Computed properties of Ag2CuRu (P4mm)

This crystal was modelled from Ag2CuIn (Pmm2) by replacing In by Ru.

Method
The geometry is from PBEsol (our DFT code, 420 eV cutoff) under symmetry constraints. Values from the hybrid HSE06 (our DFT code) follow a separate relaxation.

Computing times, on virtual CPUs of a shared AMD EPYC server
Method | k-points | One run
PBEsol (our DFT code) | 11×10×6 | 47 s on 1 CPU
r2SCAN (our DFT code) | 11×10×6 | 44 s on 1 CPU
SCAN+rVV10 (VASP) | 11×10×6 | not given
HSE03 (our DFT code) | 9×8×5 | 1.9 min on 2 CPUs
HSE06 (our DFT code) | 9×8×5 | 2 min on 2 CPUs
One run is the wall time to compute the 4-atom cell from scratch, at fixed geometry with those k-points, plus any analysis of its bands, orbitals and charges, which differs between methods.

The cell's proportions changed by 70% as it relaxed. A machine-learned potential finds that this structure, once disturbed, distorts and gains at least 7 meV per atom. The plasma energy is the unscreened one, from the bands' slopes on the Fermi surface, which was sampled on a fine grid of its own, and not on the k-mesh. It is not the plasmon's energy, which is shifted by transitions between bands. Among metals that have been measured, Drude fits to optical data mostly come within 10% of such values for simple and noble metals. They are up to about 40% lower for transition metals and their compounds, and lower still for strongly correlated ones. The mean over directions is a root mean square. The product ρλ of resistivity and mean free path follows from the Fermi surface alone, which was sampled on a fine grid of its own, and not on the k-mesh. It assumes one mean free path λ for all electrons, and gives neither ρ nor λ by itself. The smaller it is, the less resistivity a thin film's or wire's surfaces add. As a guide to real films it is rough: among metals that have been measured, fits to resistivity against thickness match it for some, and are larger for most, at times tenfold. The mean over directions is a harmonic one, and can be far from the value in any one direction: here the values in the basal plane and along c differ by a factor of up to 2.6. HSE06 tends to make a metal's bands too wide and its moments too large, so a GGA is often nearer to measurement.

Properties
Formation energy (eV/atom): PBEsol gives 0.316, HSE06 gives 0.377
Volume per atom (Å³): PBEsol gives 14.46, HSE06 gives 15.00
Drude plasma energy (mean over directions), in eV: PBEsol gives 5.66
Resistivity times mean free path, ρλ (mean over directions), in 10⁻¹⁶ Ω m²: PBEsol gives 7.18

It has no band gap in PBEsol, and the states at the Fermi level are mainly Ru d. It has none in HSE03 or HSE06 either.

Stability
At 0 K, PBEsol finds no imaginary vibration at the zone centre, though the machine-learned potential MACE-MPA-0 finds it unstable, with imaginary vibration in a supercell of 64 atoms (down to 64i cm⁻¹). In PBEsol it is unstable against its elements.

Structure
The crystal is tetragonal (P4mm). Its primitive cell in fractional coordinates:
a, b, c = 2.693, 2.693, 7.98 Å; α, β, γ = 90°, 90°, 90°
Cu 0 0 0.4994
Ag 0 0 0.9821
Ag 0.5 0.5 0.2581
Ru 0.5 0.5 0.7182